Relaxed structures: Y2ScAlN4

In Y2ScAlN4, one N atom in 16 (next to 3 Al and 3 Y) was replaced by C or O. All runs used one cell of 32 atoms, in which the atoms and the lattice relaxed.

C substituting for N (next to 3 Al and 3 Y) in Y2ScAlN4 (R3m), 1 in 16, spin-polarized, relaxed in PBEsol (Quantum ESPRESSO):
{"group": "R3m", "cell": {"a": 6.537, "c": 31.402}, "sites": [["Al", "3a", 0, 0, 0.7465], ["Al", "9b", 0.1742, 0.3484, 0.0825], ["C", "3a", 0, 0, 0.1121], ["N", "3a", 0, 0, 0.3791], ["N", "3a", 0, 0, 0.6309], ["N", "3a", 0, 0, 0.873], ["N", "9b", 0.0006, 0.5003, 0.8734], ["N", "9b", 0.0032, 0.5016, 0.1159], ["N", "9b", 0.0071, 0.5035, 0.3777], ["N", "9b", 0.1669, 0.3338, 0.9648], ["Sc", "3a", 0, 0, 0.0077], ["Sc", "9b", 0.0003, 0.5001, 0.0055], ["Y", "3a", 0, 0, 0.2526], ["Y", "3a", 0, 0, 0.4961], ["Y", "9b", 0.0022, 0.5011, 0.4942], ["Y", "9b", 0.167, 0.334, 0.5866]]}

O substituting for N (next to 3 Al and 3 Y) in Y2ScAlN4 (R3m), 1 in 16, relaxed in PBEsol (Quantum ESPRESSO):
{"group": "R3m", "cell": {"a": 6.478, "c": 31.619}, "sites": [["Al", "3a", 0, 0, 0.2525], ["Al", "9b", 0.0169, 0.5085, 0.254], ["N", "3a", 0, 0, 0.1274], ["N", "3a", 0, 0, 0.3678], ["N", "3a", 0, 0, 0.6214], ["N", "9b", 0.0003, 0.5001, 0.3679], ["N", "9b", 0.0035, 0.5017, 0.6198], ["N", "9b", 0.1673, 0.3346, 0.4602], ["N", "9b", 0.1681, 0.3362, 0.2178], ["O", "3a", 0, 0, 0.882], ["Sc", "3a", 0, 0, 0.9942], ["Sc", "9b", 0.0014, 0.5007, 0.9957], ["Y", "3a", 0, 0, 0.5045], ["Y", "3a", 0, 0, 0.7475], ["Y", "9b", 0.0005, 0.5002, 0.7473], ["Y", "9b", 0.1675, 0.335, 0.838]]}
